Relaxed structures: SnZrSi2O7

In SnZrSi2O7, every Zr atom was replaced by Ti or Hf. Each began in the structure of SnZrSi2O7, and the atoms and the lattice relaxed within its symmetry.

SnZrSi2O7 (C2), relaxed in r2SCAN (our DFT code):
{"group": "C2", "cell": {"a": 7.02, "b": 8.729, "c": 4.664, "beta": 100.34}, "sites": [["O", "2b", 0, 0.6299, 0.5], ["O", "4c", 0.1375, 0.1944, 0.2633], ["O", "4c", 0.1836, 0.8401, 0.2375], ["O", "4c", 0.2082, 0.0457, 0.7556], ["Si", "4c", 0.2116, 0.6823, 0.4285], ["Sn", "2a", 0, 0.3918, 0], ["Zr", "2a", 0, 0.9994, 0]]}

SnZrSi2O7 (C2), relaxed in MS-PBEl (VASP):
{"group": "C2", "cell": {"a": 7.051, "b": 8.834, "c": 4.706, "beta": 100.55}, "sites": [["O", "2b", 0, 0.6279, 0.5], ["O", "4c", 0.1365, 0.1923, 0.2696], ["O", "4c", 0.1785, 0.8409, 0.2396], ["O", "4c", 0.213, 0.0484, 0.7667], ["Si", "4c", 0.2098, 0.6823, 0.4249], ["Sn", "2a", 0, 0.3899, 0], ["Zr", "2a", 0, 0.0004, 0]]}

SnZrSi2O7 (C2), relaxed in optB88-vdW (SIESTA):
{"group": "C2", "cell": {"a": 7.101, "b": 8.751, "c": 4.701, "beta": 100.04}, "sites": [["O", "2b", 0, 0.6214, 0.5], ["O", "4c", 0.1368, 0.1923, 0.2626], ["O", "4c", 0.1799, 0.8422, 0.2396], ["O", "4c", 0.2108, 0.0434, 0.7589], ["Si", "4c", 0.2119, 0.6824, 0.4301], ["Sn", "2a", 0, 0.4029, 0], ["Zr", "2a", 0, 0.0012, 0]]}

SnTiSi2O7 (C2), relaxed in PBEsol (our DFT code):
{"group": "C2", "cell": {"a": 6.845, "b": 8.369, "c": 4.589, "beta": 99.85}, "sites": [["O", "2b", 0, 0.6167, 0.5], ["O", "4c", 0.1321, 0.1927, 0.2632], ["O", "4c", 0.1729, 0.8478, 0.232], ["O", "4c", 0.2021, 0.0422, 0.7722], ["Si", "4c", 0.2142, 0.6821, 0.4256], ["Sn", "2a", 0, 0.399, 0], ["Ti", "2a", 0, 0.0007, 0]]}

SnTiSi2O7 (C2), relaxed in MS-PBEl (VASP):
{"group": "C2", "cell": {"a": 6.9, "b": 8.483, "c": 4.62, "beta": 100.17}, "sites": [["O", "2b", 0, 0.6189, 0.5], ["O", "4c", 0.1332, 0.1913, 0.2666], ["O", "4c", 0.1711, 0.8468, 0.2336], ["O", "4c", 0.2045, 0.0447, 0.7751], ["Si", "4c", 0.212, 0.682, 0.4229], ["Sn", "2a", 0, 0.3951, 0], ["Ti", "2a", 0, 0.0026, 0]]}

SnTiSi2O7 (C2), relaxed in optB88-vdW (SIESTA):
{"group": "C2", "cell": {"a": 6.924, "b": 8.406, "c": 4.623, "beta": 99.31}, "sites": [["O", "2b", 0, 0.6116, 0.5], ["O", "4c", 0.1344, 0.1922, 0.259], ["O", "4c", 0.1709, 0.8479, 0.2334], ["O", "4c", 0.1995, 0.0407, 0.7664], ["Si", "4c", 0.2148, 0.6826, 0.4295], ["Sn", "2a", 0, 0.4066, 0], ["Ti", "2a", 0, 0.0009, 0]]}

SnHfSi2O7 (C2), relaxed in MS-PBEl (VASP):
{"group": "C2", "cell": {"a": 7.036, "b": 8.753, "c": 4.693, "beta": 100.72}, "sites": [["Hf", "2a", 0, 0.0023, 0], ["O", "2b", 0, 0.6251, 0.5], ["O", "4c", 0.1359, 0.1906, 0.2694], ["O", "4c", 0.175, 0.8424, 0.24], ["O", "4c", 0.2127, 0.0483, 0.77], ["Si", "4c", 0.2093, 0.682, 0.4238], ["Sn", "2a", 0, 0.392, 0]]}

SnHfSi2O7 (C2), relaxed in optB88-vdW (SIESTA):
{"group": "C2", "cell": {"a": 7.089, "b": 8.692, "c": 4.69, "beta": 100.13}, "sites": [["Hf", "2a", 0, 0.0021, 0], ["O", "2b", 0, 0.6194, 0.5], ["O", "4c", 0.1366, 0.1913, 0.262], ["O", "4c", 0.1772, 0.8432, 0.2398], ["O", "4c", 0.2101, 0.0434, 0.7608], ["Si", "4c", 0.2116, 0.6822, 0.4294], ["Sn", "2a", 0, 0.4043, 0]]}

SnTiSi2O7 (C2), held on the lattice of SnZrSi2O7, relaxed in r2SCAN (our DFT code):
{"group": "C2", "cell": {"a": 7.02, "b": 8.731, "c": 4.664, "beta": 100.35}, "sites": [["O", "2b", 0, 0.6226, 0.5], ["O", "4c", 0.1363, 0.1917, 0.2768], ["O", "4c", 0.1637, 0.8453, 0.2322], ["O", "4c", 0.2044, 0.0525, 0.7856], ["Si", "4c", 0.2083, 0.6821, 0.4168], ["Sn", "2a", 0, 0.3812, 0], ["Ti", "2a", 0, 0.9991, 0]]}

SnTiSi2O7 (C2), held on the lattice of SnZrSi2O7, relaxed in PBEsol (our DFT code):
{"group": "C2", "cell": {"a": 7.011, "b": 8.721, "c": 4.67, "beta": 100.45}, "sites": [["O", "2b", 0, 0.621, 0.5], ["O", "4c", 0.1333, 0.1897, 0.2773], ["O", "4c", 0.1635, 0.8465, 0.2321], ["O", "4c", 0.2076, 0.0513, 0.7903], ["Si", "4c", 0.209, 0.6823, 0.4161], ["Sn", "2a", 0, 0.3847, 0], ["Ti", "2a", 0, 0.0006, 0]]}

SnTiSi2O7 (C2), held on the lattice of SnZrSi2O7, relaxed in MS-PBEl (VASP):
{"group": "C2", "cell": {"a": 7.051, "b": 8.834, "c": 4.706, "beta": 100.55}, "sites": [["O", "2b", 0, 0.6238, 0.5], ["O", "4c", 0.1346, 0.1884, 0.2792], ["O", "4c", 0.1641, 0.8455, 0.2337], ["O", "4c", 0.2093, 0.053, 0.7901], ["Si", "4c", 0.2075, 0.6826, 0.4147], ["Sn", "2a", 0, 0.3808, 0], ["Ti", "2a", 0, 0.0026, 0]]}

SnTiSi2O7 (C2), held on the lattice of SnZrSi2O7, relaxed in optB88-vdW (SIESTA):
{"group": "C2", "cell": {"a": 7.101, "b": 8.75, "c": 4.701, "beta": 100.04}, "sites": [["O", "2b", 0, 0.6153, 0.5], ["O", "4c", 0.1338, 0.1882, 0.2742], ["O", "4c", 0.1618, 0.8473, 0.2348], ["O", "4c", 0.2073, 0.0494, 0.7875], ["Si", "4c", 0.2096, 0.6826, 0.4198], ["Sn", "2a", 0, 0.394, 0], ["Ti", "2a", 0, 0.0017, 0]]}
